Crystal record: SrTiN2 (R-3m)

SrTiN2 was derived from SrHfN2 (R-3m) by replacing Hf by Ti.

How was it computed?
Structure relaxed by PBEsol in our DFT code. Relaxed separately: the machine-learned potential PET-MAD-S 1.6 and r2SCAN (our DFT code).

Computing times, on virtual CPUs of a shared AMD EPYC server
Method | k-points | One run
PBEsol (our DFT code) | 12×12×12 | 18 s on 1 CPU
r2SCAN (our DFT code) | 12×12×12 | 28 s on 1 CPU
HSE06 (our DFT code) | 11×11×11 | 24 s on 6 CPUs
RPA@r2SCAN (VASP) | n/a | not given
PET-MAD-S 1.6 | n/a | under 1 s on 1 CPU
One run is the wall time to compute the 4-atom cell from scratch, at fixed geometry with those k-points, plus any analysis of its bands, orbitals and charges, which differs between methods. The RPA's time for a cell covers about twenty starts of its program, on the primitive cell and several k-meshes, which count as one run.

A machine-learned potential finds that this structure, once disturbed, distorts and gains at least 134 meV per atom. The density of states is a broadened average over interpolated bands, and can be 20% or more from the value at the Fermi level itself.

Where are the atoms?
data_SrTiN2
_symmetry_space_group_name_H-M 'R-3m'
_symmetry_Int_Tables_number 166
_cell_length_a 3.168
_cell_length_b 3.168
_cell_length_c 17.187
_cell_angle_alpha 90
_cell_angle_beta 90
_cell_angle_gamma 120
loop_
_atom_site_label
_atom_site_fract_x
_atom_site_fract_y
_atom_site_fract_z
N1 0 0 0.2304
Sr1 0 0 0
Ti1 0 0 0.5

What does the calculation predict?
Property | PBEsol | PET-MAD-S 1.6 | r2SCAN
Band gap (eV) | 0.00 | n/a | 0.10
Formation energy (eV/atom) | −1.253 | −1.388 | −1.332
Volume per atom (Å³) | 12.45 | 12.79 | 12.74
Bulk modulus (GPa) | 173 | 170 | n/a
Density of states at E_F (states/eV per atom) | 0.06 | n/a | n/a
Shear modulus (GPa) | 120 | 124 | n/a
Debye temperature from elasticity (K) | 667 | 679 | n/a
Highest phonon at Γ (cm⁻¹) | 622 | 658 | n/a

It has no band gap in PBEsol, and the states at the Fermi level are mainly N p and Ti d.

What has been measured?
A sample of this composition has been made, with a cell that fits P4/nmm (Gregory et al., 1998).

What is known of its stability?
At 0 K, PBEsol finds it unstable, with imaginary vibration at the zone centre (down to 137i cm⁻¹). The RPA's numerical error is about 5 meV per atom in a crystal with a clear gap and 15 in one without, or at times three times that, so it doesn't resolve smaller differences. In RPA@r2SCAN (VASP), at the PBEsol geometry and so with some strain energy, this crystal's formation energy from the elements is −1.196 eV/atom.